Relaxed structures: H2Cd2O2BrCl

In H2Cd2O2BrCl, one Br atom in 4 was replaced by S, Se or Te. All runs used one cell of 32 atoms, in which the atoms and the lattice relaxed.

S substituting for Br in H2Cd2O2BrCl (P3m1), 1 in 4, spin-polarized, relaxed in PBEsol:
{"group": "P3m1", "cell": {"a": 7.317, "c": 10.548}, "sites": [["Br", "3d", 0.5024, 0.0047, 0.1612], ["Cd", "1a", 0, 0, 0.5002], ["Cd", "1c", "2/3", "1/3", 0.9758], ["Cd", "3d", 0.0001, 0.5001, 0.4959], ["Cd", "3d", 0.1624, 0.3247, 0.9878], ["Cl", "1c", "2/3", "1/3", 0.6535], ["Cl", "3d", 0.1678, 0.3356, 0.6561], ["H", "1b", "1/3", "2/3", 0.3258], ["H", "1b", "1/3", "2/3", 0.8225], ["H", "3d", 0.3259, 0.1629, 0.327], ["H", "3d", 0.3353, 0.1676, 0.8095], ["O", "1b", "1/3", "2/3", 0.419], ["O", "1b", "1/3", "2/3", 0.9157], ["O", "3d", 0.3311, 0.1655, 0.4201], ["O", "3d", 0.3365, 0.1683, 0.9025], ["S", "1a", 0, 0, 0.1438]]}

Se substituting for Br in H2Cd2O2BrCl (P3m1), 1 in 4, spin-polarized, relaxed in PBEsol:
{"group": "P3m1", "cell": {"a": 7.331, "c": 10.585}, "sites": [["Br", "3d", 0.5007, 0.0015, 0.1597], ["Cd", "1a", 0, 0, 0.4975], ["Cd", "1c", "2/3", "1/3", 0.9804], ["Cd", "3d", 0.0004, 0.5002, 0.4976], ["Cd", "3d", 0.1635, 0.327, 0.9828], ["Cl", "1c", "2/3", "1/3", 0.6548], ["Cl", "3d", 0.1671, 0.3342, 0.6556], ["H", "1b", "1/3", "2/3", 0.3277], ["H", "1b", "1/3", "2/3", 0.8182], ["H", "3d", 0.3302, 0.1651, 0.3288], ["H", "3d", 0.3414, 0.1707, 0.8094], ["O", "1b", "1/3", "2/3", 0.4205], ["O", "1b", "1/3", "2/3", 0.911], ["O", "3d", 0.3334, 0.1667, 0.4217], ["O", "3d", 0.3384, 0.1692, 0.9021], ["Se", "1a", 0, 0, 0.1533]]}

Te substituting for Br in H2Cd2O2BrCl (P3m1), 1 in 4, relaxed in PBEsol:
{"group": "P3m1", "cell": {"a": 7.36, "c": 10.684}, "sites": [["Br", "3d", 0.0017, 0.5008, 0.1565], ["Cd", "1a", 0, 0, 0.4944], ["Cd", "1c", "2/3", "1/3", 0.9854], ["Cd", "3d", 0.0011, 0.5005, 0.5013], ["Cd", "3d", 0.1648, 0.3296, 0.9747], ["Cl", "1c", "2/3", "1/3", 0.6572], ["Cl", "3d", 0.1662, 0.3323, 0.655], ["H", "1b", "1/3", "2/3", 0.3314], ["H", "1b", "1/3", "2/3", 0.8125], ["H", "3d", 0.3378, 0.1689, 0.3333], ["H", "3d", 0.352, 0.176, 0.8085], ["O", "1b", "1/3", "2/3", 0.4234], ["O", "1b", "1/3", "2/3", 0.9045], ["O", "3d", 0.3375, 0.1687, 0.4255], ["O", "3d", 0.3417, 0.1709, 0.9002], ["Te", "1a", 0, 0, 0.1626]]}
